Cubic KBiHfTiO6 from first principles

KBiHfTiO6 was modelled from NaLaHfTiO6 (F-43m) by replacing La by Bi, then replacing Na by K.

How was it computed?
VASP relaxed the cell in PBEsol, with PBE PAW potentials (O, K_sv, Ti_sv, Hf_pv, Bi_d), a 520 eV cutoff, Gaussian smearing of 0.02 eV. That geometry also served for the hybrid HSE03 (VASP). A copy was also relaxed with the machine-learned potential MACE-MPA-0+D3(BJ).

Computing times, on virtual CPUs of a shared Intel Xeon server
Method | k-points | One run
PBEsol (VASP) | 6×6×6 | 63 s on 1 CPU
r2SCAN (VASP) | 6×6×6 | 2.8 min on 1 CPU
HSE03 (VASP) | 3×3×3 | 6.4 min on 4 CPUs
MACE-MPA-0+D3(BJ) | n/a | under 1 s on 1 CPU
One run is the wall time to compute the 10-atom cell from scratch, at fixed geometry with those k-points, plus any analysis of its bands, orbitals and charges, which differs between methods.

A machine-learned potential finds that this structure, once disturbed, distorts and gains at least 114 meV per atom. Spin-orbit coupling is left out of the properties listed below, though the crystal holds Bi.

Where are the atoms?
data_KBiHfTiO6
_symmetry_space_group_name_H-M 'F-43m'
_symmetry_Int_Tables_number 216
_cell_length_a 7.963
_cell_length_b 7.963
_cell_length_c 7.963
_cell_angle_alpha 90
_cell_angle_beta 90
_cell_angle_gamma 90
loop_
_atom_site_label
_atom_site_fract_x
_atom_site_fract_y
_atom_site_fract_z
O1 0 0 0.2565
K1 0.25 0.25 0.75
Ti1 0 0 0.5
Bi1 0.25 0.25 0.25
Hf1 0 0 0

What is known of its stability?
At 0 K, PBEsol finds it unstable, with imaginary vibration at the zone centre (down to 262i cm⁻¹).

What does the calculation predict?
Property | Method and value
Band gap (eV) | PBEsol gives 1.21, HSE03 gives 2.25
Formation energy (eV/atom) | PBEsol gives −2.551, MACE-MPA-0+D3(BJ) gives −2.678
Volume per atom (Å³) | PBEsol gives 12.62, MACE-MPA-0+D3(BJ) gives 12.79
Highest TO phonon at Γ (cm⁻¹) | PBEsol gives 861, MACE-MPA-0+D3(BJ) gives 847

In PBEsol the gap is indirect; the valence edge is mainly O p; the conduction edge is mainly Bi p.